Relaxed structures: Ca2IrRh3

In Ca2IrRh3, a fraction x of the Ca atoms was replaced by Sr. Every composition used one cell of 12 atoms with 4 of these sites, and the atoms and the lattice relaxed.

Ca2IrRh3 (R-3m), relaxed in r2SCAN (VASP):
{"group": "R-3m", "cell": {"a": 5.344, "c": 12.887}, "sites": [["Ca", "6c", 0, 0, 0.3742], ["Ir", "3a", 0, 0, 0], ["Rh", "9d", 0, 0.5, 0.5]]}

Ca2IrRh3 (R-3m), relaxed in PBEsol (GPAW):
{"group": "R-3m", "cell": {"a": 5.316, "c": 12.805}, "sites": [["Ca", "6c", 0, 0, 0.3743], ["Ir", "3a", 0, 0, 0], ["Rh", "9d", 0, 0.5, 0.5]]}

SrCa3Ir2Rh6 (R3m), relaxed in PBEsol (GPAW):
{"group": "R3m", "cell": {"a": 5.362, "c": 25.644}, "sites": [["Ca", "3a", 0, 0, 0.3126], ["Ca", "3a", 0, 0, 0.6879], ["Ca", "3a", 0, 0, 0.8131], ["Ir", "3a", 0, 0, 0.0002], ["Ir", "3a", 0, 0, 0.4999], ["Rh", "9b", 0.0054, 0.5027, 0.2521], ["Rh", "9b", 0.1701, 0.3402, 0.0812], ["Sr", "3a", 0, 0, 0.1866]]}

SrCaIrRh3 (R3m), relaxed in PBEsol (GPAW):
{"group": "R3m", "cell": {"a": 5.389, "c": 12.911}, "sites": [["Ca", "3a", 0, 0, 0.6258], ["Ir", "3a", 0, 0, 0.0004], ["Rh", "9b", 0.0018, 0.5009, 0.4998], ["Sr", "3a", 0, 0, 0.3745]]}

Sr3CaIr2Rh6 (R3m), relaxed in PBEsol (GPAW):
{"group": "R3m", "cell": {"a": 5.434, "c": 25.833}, "sites": [["Ca", "3a", 0, 0, 0.8121], ["Ir", "3a", 0, 0, 0.4999], ["Ir", "3a", 0, 0, 0], ["Rh", "9b", 0.0068, 0.5034, 0.7523], ["Rh", "9b", 0.1706, 0.3412, 0.5809], ["Sr", "3a", 0, 0, 0.1881], ["Sr", "3a", 0, 0, 0.3137], ["Sr", "3a", 0, 0, 0.6867]]}

Sr2IrRh3 (R-3m), relaxed in r2SCAN (VASP):
{"group": "R-3m", "cell": {"a": 5.494, "c": 13.113}, "sites": [["Ir", "3a", 0, 0, 0], ["Rh", "9d", 0, 0.5, 0.5], ["Sr", "6c", 0, 0, 0.3744]]}

Sr2IrRh3 (R-3m), relaxed in PBEsol (GPAW):
{"group": "R-3m", "cell": {"a": 5.455, "c": 13.014}, "sites": [["Ir", "3a", 0, 0, 0], ["Rh", "9d", 0, 0.5, 0.5], ["Sr", "6c", 0, 0, 0.3746]]}
